Relaxed structures: CuAlO2

In CuAlO2, one Cu atom in 8 was replaced by Zn, Ag or Cd. All runs used one cell of 32 atoms, in which the atoms and the lattice relaxed.

Zn substituting for Cu in CuAlO2 (P63/mmc), 1 in 8, spin-polarized, relaxed in r2SCAN (VASP):
{"group": "P-6m2", "cell": {"a": 5.685, "c": 11.411}, "sites": [["Al", "2h", "1/3", "2/3", 0.2506], ["Al", "6n", 0.3333, 0.1667, 0.2525], ["Cu", "1f", "2/3", "1/3", 0.5], ["Cu", "3j", 0.5005, 0.0011, 0], ["Cu", "3k", 0.1687, 0.3373, 0.5], ["O", "2g", 0, 0, 0.1728], ["O", "2i", "2/3", "1/3", 0.3359], ["O", "6n", 0.1681, 0.3361, 0.3365], ["O", "6n", 0.5002, 0.0004, 0.1656], ["Zn", "1a", 0, 0, 0]]}

Zn substituting for Cu in CuAlO2 (P63/mmc), 1 in 8, spin-polarized, relaxed in PBEsol (VASP):
{"group": "P-6m2", "cell": {"a": 5.701, "c": 11.385}, "sites": [["Al", "2h", "1/3", "2/3", 0.2504], ["Al", "6n", 0.3334, 0.1667, 0.2527], ["Cu", "1f", "2/3", "1/3", 0.5], ["Cu", "3j", 0.5008, 0.0015, 0], ["Cu", "3k", 0.1688, 0.3377, 0.5], ["O", "2g", 0, 0, 0.1726], ["O", "2i", "2/3", "1/3", 0.3364], ["O", "6n", 0.1681, 0.3363, 0.337], ["O", "6n", 0.5003, 0.0005, 0.1651], ["Zn", "1a", 0, 0, 0]]}

Ag substituting for Cu in CuAlO2 (P63/mmc), 1 in 8, relaxed in r2SCAN (VASP):
{"group": "P-6m2", "cell": {"a": 5.694, "c": 11.435}, "sites": [["Ag", "1a", 0, 0, 0], ["Al", "2h", "1/3", "2/3", 0.2504], ["Al", "6n", 0.3341, 0.167, 0.2535], ["Cu", "1f", "2/3", "1/3", 0.5], ["Cu", "3j", 0.5008, 0.0015, 0], ["Cu", "3k", 0.1691, 0.3382, 0.5], ["O", "2g", 0, 0, 0.1766], ["O", "2i", "2/3", "1/3", 0.3362], ["O", "6n", 0.1686, 0.3372, 0.337], ["O", "6n", 0.5003, 0.0006, 0.1658]]}

Ag substituting for Cu in CuAlO2 (P63/mmc), 1 in 8, relaxed in PBEsol (VASP):
{"group": "P-6m2", "cell": {"a": 5.708, "c": 11.399}, "sites": [["Ag", "1a", 0, 0, 0], ["Al", "2h", "1/3", "2/3", 0.2502], ["Al", "6n", 0.3342, 0.1671, 0.2534], ["Cu", "1f", "2/3", "1/3", 0.5], ["Cu", "3j", 0.501, 0.002, 0], ["Cu", "3k", 0.1693, 0.3386, 0.5], ["O", "2g", 0, 0, 0.1759], ["O", "2i", "2/3", "1/3", 0.3368], ["O", "6n", 0.1685, 0.3371, 0.3374], ["O", "6n", 0.5004, 0.0008, 0.1652]]}

Cd substituting for Cu in CuAlO2 (P63/mmc), 1 in 8, spin-polarized, relaxed in r2SCAN (VASP):
{"group": "P-6m2", "cell": {"a": 5.699, "c": 11.533}, "sites": [["Al", "2h", "1/3", "2/3", 0.2512], ["Al", "6n", 0.3338, 0.1669, 0.2561], ["Cd", "1a", 0, 0, 0], ["Cu", "1f", "2/3", "1/3", 0.5], ["Cu", "3j", 0.5013, 0.0026, 0], ["Cu", "3k", 0.1713, 0.3426, 0.5], ["O", "2g", 0, 0, 0.184], ["O", "2i", "2/3", "1/3", 0.3371], ["O", "6n", 0.17, 0.3401, 0.3384], ["O", "6n", 0.5004, 0.0009, 0.1668]]}

Cd substituting for Cu in CuAlO2 (P63/mmc), 1 in 8, spin-polarized, relaxed in PBEsol (VASP):
{"group": "P-6m2", "cell": {"a": 5.714, "c": 11.502}, "sites": [["Al", "2h", "1/3", "2/3", 0.2509], ["Al", "6n", 0.334, 0.167, 0.2561], ["Cd", "1a", 0, 0, 0], ["Cu", "1f", "2/3", "1/3", 0.5], ["Cu", "3j", 0.5017, 0.0033, 0], ["Cu", "3k", 0.1715, 0.3429, 0.5], ["O", "2g", 0, 0, 0.1836], ["O", "2i", "2/3", "1/3", 0.3377], ["O", "6n", 0.1701, 0.3402, 0.3389], ["O", "6n", 0.5006, 0.0012, 0.1661]]}
